Relaxed structures: In5GaSe6

In In5GaSe6, a fraction x of the In atoms was replaced by Al. Every composition used one cell of 12 atoms with 5 of these sites, and the atoms and the lattice relaxed.

AlIn4GaSe6 (Cm), relaxed in rev-vdW-DF2 (VASP):
{"group": "Cm", "cell": {"a": 20.642, "b": 3.961, "c": 8.615, "beta": 105.97}, "sites": [["Al", "2a", 0.4652, 0.5, 0.6676], ["Ga", "2a", 0.4994, 0.5, 0.9734], ["In", "2a", 0.1284, 0.5, 0.6673], ["In", "2a", 0.1675, 0.5, 0.0043], ["In", "2a", 0.2934, 0, 0.6692], ["In", "2a", 0.3349, 0, 0.0055], ["Se", "2a", 0.0492, 0, 0.5158], ["Se", "2a", 0.1197, 0, 0.1448], ["Se", "2a", 0.2205, 0.5, 0.5015], ["Se", "2a", 0.2978, 0.5, 0.1684], ["Se", "2a", 0.3987, 0, 0.5404], ["Se", "2a", 0.4677, 0, 0.1224]]}

AlIn4GaSe6 (Cm), relaxed in r2SCAN+D3(BJ) (VASP):
{"group": "Cm", "cell": {"a": 20.471, "b": 3.927, "c": 8.658, "beta": 105.85}, "sites": [["Al", "2a", 0.0346, 0, 0.3298], ["Ga", "2a", 0.0002, 0, 0.0275], ["In", "2a", 0.1654, 0.5, 0.9972], ["In", "2a", 0.2068, 0.5, 0.3293], ["In", "2a", 0.3326, 0, 0.998], ["In", "2a", 0.3714, 0, 0.3308], ["Se", "2a", 0.033, 0.5, 0.8835], ["Se", "2a", 0.1009, 0.5, 0.4532], ["Se", "2a", 0.2026, 0, 0.8377], ["Se", "2a", 0.2793, 0, 0.4936], ["Se", "2a", 0.3804, 0.5, 0.8605], ["Se", "2a", 0.4503, 0.5, 0.4782]]}

Al3In2GaSe6 (Cm), relaxed in HSE06+D3 (VASP):
{"group": "Cm", "cell": {"a": 19.932, "b": 3.82, "c": 8.755, "beta": 105.12}, "sites": [["Al", "2a", 0.1701, 0.5, 0.0164], ["Al", "2a", 0.2945, 0, 0.6556], ["Al", "2a", 0.4651, 0.5, 0.6732], ["Ga", "2a", 0.4978, 0.5, 0.9712], ["In", "2a", 0.1322, 0.5, 0.7004], ["In", "2a", 0.3281, 0, 0.9707], ["Se", "2a", 0.0544, 0, 0.5347], ["Se", "2a", 0.1232, 0, 0.1252], ["Se", "2a", 0.2272, 0.5, 0.5299], ["Se", "2a", 0.292, 0.5, 0.1422], ["Se", "2a", 0.3949, 0, 0.5477], ["Se", "2a", 0.4629, 0, 0.1135]]}

Al3In2GaSe6 (Cm), relaxed in rev-vdW-DF2 (VASP):
{"group": "Cm", "cell": {"a": 20.065, "b": 3.847, "c": 8.559, "beta": 105.42}, "sites": [["Al", "2a", 0.1713, 0.5, 0.0266], ["Al", "2a", 0.2938, 0, 0.6474], ["Al", "2a", 0.465, 0.5, 0.6674], ["Ga", "2a", 0.4972, 0.5, 0.9733], ["In", "2a", 0.132, 0.5, 0.7016], ["In", "2a", 0.3283, 0, 0.9712], ["Se", "2a", 0.054, 0, 0.5242], ["Se", "2a", 0.1235, 0, 0.1372], ["Se", "2a", 0.2254, 0.5, 0.5188], ["Se", "2a", 0.2939, 0.5, 0.1534], ["Se", "2a", 0.3942, 0, 0.5355], ["Se", "2a", 0.4638, 0, 0.1242]]}

Al3In2GaSe6 (Cm), relaxed in r2SCAN+D3(BJ) (VASP):
{"group": "Cm", "cell": {"a": 19.921, "b": 3.818, "c": 8.585, "beta": 105.31}, "sites": [["Al", "2a", 0.1709, 0.5, 0.0234], ["Al", "2a", 0.2939, 0, 0.6496], ["Al", "2a", 0.4651, 0.5, 0.6696], ["Ga", "2a", 0.4976, 0.5, 0.9725], ["In", "2a", 0.1321, 0.5, 0.7016], ["In", "2a", 0.3282, 0, 0.9704], ["Se", "2a", 0.0542, 0, 0.529], ["Se", "2a", 0.1233, 0, 0.1318], ["Se", "2a", 0.2261, 0.5, 0.5235], ["Se", "2a", 0.2931, 0.5, 0.1484], ["Se", "2a", 0.3947, 0, 0.5417], ["Se", "2a", 0.4634, 0, 0.1189]]}

Al4InGaSe6 (Cm), relaxed in HSE06+D3 (VASP):
{"group": "Cm", "cell": {"a": 19.674, "b": 3.782, "c": 8.679, "beta": 104.69}, "sites": [["Al", "2a", 0.0356, 0, 0.3299], ["Al", "2a", 0.1646, 0.5, 0.9882], ["Al", "2a", 0.3341, 0, 0.0177], ["Al", "2a", 0.3677, 0, 0.3252], ["Ga", "2a", 0.0041, 0, 0.0308], ["In", "2a", 0.2046, 0.5, 0.3042], ["Se", "2a", 0.0391, 0.5, 0.8796], ["Se", "2a", 0.1033, 0.5, 0.4593], ["Se", "2a", 0.209, 0, 0.8665], ["Se", "2a", 0.2801, 0, 0.4752], ["Se", "2a", 0.3765, 0.5, 0.889], ["Se", "2a", 0.439, 0.5, 0.4536]]}

Al4InGaSe6 (Cm), relaxed in rev-vdW-DF2 (VASP):
{"group": "Cm", "cell": {"a": 19.818, "b": 3.812, "c": 8.489, "beta": 105.11}, "sites": [["Al", "2a", 0.1318, 0.5, 0.6699], ["Al", "2a", 0.1658, 0.5, 0.9859], ["Al", "2a", 0.3368, 0, 0.0201], ["Al", "2a", 0.4637, 0.5, 0.6633], ["Ga", "2a", 0.496, 0.5, 0.9703], ["In", "2a", 0.2951, 0, 0.6953], ["Se", "2a", 0.0599, 0, 0.5345], ["Se", "2a", 0.1244, 0, 0.1214], ["Se", "2a", 0.219, 0.5, 0.5143], ["Se", "2a", 0.2919, 0.5, 0.1448], ["Se", "2a", 0.3951, 0, 0.5297], ["Se", "2a", 0.4628, 0, 0.1312]]}

Al4InGaSe6 (Cm), relaxed in r2SCAN+D3(BJ) (VASP):
{"group": "Cm", "cell": {"a": 19.677, "b": 3.785, "c": 8.512, "beta": 105.01}, "sites": [["Al", "2a", 0.0361, 0, 0.3343], ["Al", "2a", 0.1636, 0.5, 0.9825], ["Al", "2a", 0.3342, 0, 0.015], ["Al", "2a", 0.3681, 0, 0.3288], ["Ga", "2a", 0.0039, 0, 0.0302], ["In", "2a", 0.2049, 0.5, 0.3042], ["Se", "2a", 0.0379, 0.5, 0.8741], ["Se", "2a", 0.1042, 0.5, 0.465], ["Se", "2a", 0.2084, 0, 0.8604], ["Se", "2a", 0.2807, 0, 0.4813], ["Se", "2a", 0.3761, 0.5, 0.8836], ["Se", "2a", 0.4397, 0.5, 0.46]]}

Al5GaSe6 (Cm), relaxed in HSE06+D3 (VASP):
{"group": "Cm", "cell": {"a": 19.418, "b": 3.738, "c": 8.607, "beta": 104.53}, "sites": [["Al", "2a", 0.0356, 0, 0.3261], ["Al", "2a", 0.1678, 0.5, 0.0107], ["Al", "2a", 0.2034, 0.5, 0.3191], ["Al", "2a", 0.3343, 0, 0.0113], ["Al", "2a", 0.3682, 0, 0.3196], ["Ga", "2a", 0.0033, 0, 0.0259], ["Se", "2a", 0.0417, 0.5, 0.8801], ["Se", "2a", 0.1069, 0.5, 0.4565], ["Se", "2a", 0.2081, 0, 0.8744], ["Se", "2a", 0.2732, 0, 0.459], ["Se", "2a", 0.376, 0.5, 0.8785], ["Se", "2a", 0.4392, 0.5, 0.4582]]}

Al5GaSe6 (Cm), relaxed in rev-vdW-DF2 (VASP):
{"group": "Cm", "cell": {"a": 19.571, "b": 3.771, "c": 8.431, "beta": 104.99}, "sites": [["Al", "2a", 0.1313, 0.5, 0.6768], ["Al", "2a", 0.1661, 0.5, 0.9934], ["Al", "2a", 0.296, 0, 0.6775], ["Al", "2a", 0.333, 0, 0.994], ["Al", "2a", 0.4639, 0.5, 0.6689], ["Ga", "2a", 0.4969, 0.5, 0.9764], ["Se", "2a", 0.0596, 0, 0.5313], ["Se", "2a", 0.1251, 0, 0.132], ["Se", "2a", 0.2256, 0.5, 0.5309], ["Se", "2a", 0.2931, 0.5, 0.1361], ["Se", "2a", 0.3919, 0, 0.5333], ["Se", "2a", 0.4598, 0, 0.1302]]}

Al5GaSe6 (Cm), relaxed in r2SCAN+D3(BJ) (VASP):
{"group": "Cm", "cell": {"a": 19.439, "b": 3.745, "c": 8.45, "beta": 104.81}, "sites": [["Al", "2a", 0.1314, 0.5, 0.6779], ["Al", "2a", 0.1659, 0.5, 0.9923], ["Al", "2a", 0.2962, 0, 0.6784], ["Al", "2a", 0.3328, 0, 0.9927], ["Al", "2a", 0.4641, 0.5, 0.6706], ["Ga", "2a", 0.4967, 0.5, 0.9751], ["Se", "2a", 0.0602, 0, 0.5365], ["Se", "2a", 0.1244, 0, 0.1269], ["Se", "2a", 0.2262, 0.5, 0.5359], ["Se", "2a", 0.2925, 0.5, 0.1311], ["Se", "2a", 0.3926, 0, 0.5385], ["Se", "2a", 0.4592, 0, 0.1249]]}
